Tetragonal K2HgF2Cl2 from first principles

This crystal was built from K2MgF2Cl2 (I4/mmm; itself made from K2MgCl4 by substitution) by replacing Mg by Hg.

Method
Structure relaxed by PBEsol in the program Quantum ESPRESSO. Also run on that structure: the hybrid PBE0@PBE (GPAW) and r2SCAN+D3(BJ) (GPAW). Relaxed separately: the machine-learned potential PET-MAD-S 1.6.

Computing times, on virtual CPUs of a shared server
Method | k-points | One run
PBEsol (Quantum ESPRESSO) | 5×5×5 | not given
r2SCAN+D3(BJ) (GPAW) | 5×5×5 | 13 min on 2 CPUs
PBE0@PBE (GPAW) | 3×3×3 | 3.6 min on 2 CPUs
PET-MAD-S 1.6 | n/a | under 1 s on 1 CPU
One run is the wall time to compute the 7-atom cell from scratch, at fixed geometry with those k-points, plus any analysis of its bands, orbitals and charges, which differs between methods.

A machine-learned potential finds that this structure, once disturbed, distorts and gains at least 85 meV per atom. The PBE0@PBE k-mesh misses a band edge, which was reached by a step of 0.60 eV along the PBEsol bands. Spin-orbit coupling is left out of the properties listed below, though the crystal holds Hg.

Structure
The crystal is tetragonal, I4/mmm (No. 139), with a = 5.349 Å, c = 12.957 Å. Its sites are F 4e (0, 0, 0.1685); Hg 2a (0, 0, 0); Cl 4c (0, 1/2, 0); K 4e (0, 0, 0.3552). Hg has 4 Cl at 2.67 and 2 F at 2.18 Å.

Stability
At 0 K, PET-MAD-S 1.6 finds it unstable, with imaginary vibration at the zone centre (down to 52i cm⁻¹).

Properties
Property | Method and value
Band gap (eV) | PBEsol gives 1.70, PBE0@PBE gives 3.82, r2SCAN+D3(BJ) gives 2.46
Formation energy (eV/atom) | PBEsol gives −1.744, PET-MAD-S 1.6 gives −1.929
Volume per atom (Å³) | PBEsol gives 26.47, PET-MAD-S 1.6 gives 27.39
Harmonic-mean electron mass (m_e) | PBEsol gives 0.681
Harmonic-mean hole mass (m_e) | PBEsol gives 0.54

In PBEsol the gap is indirect; the valence edge is mainly Cl p and Hg d; the conduction edge is mainly Hg s and F p. Local-orbital vdW-DF2 in the program SIESTA disagrees on the volume per atom, giving 29.51 Å³.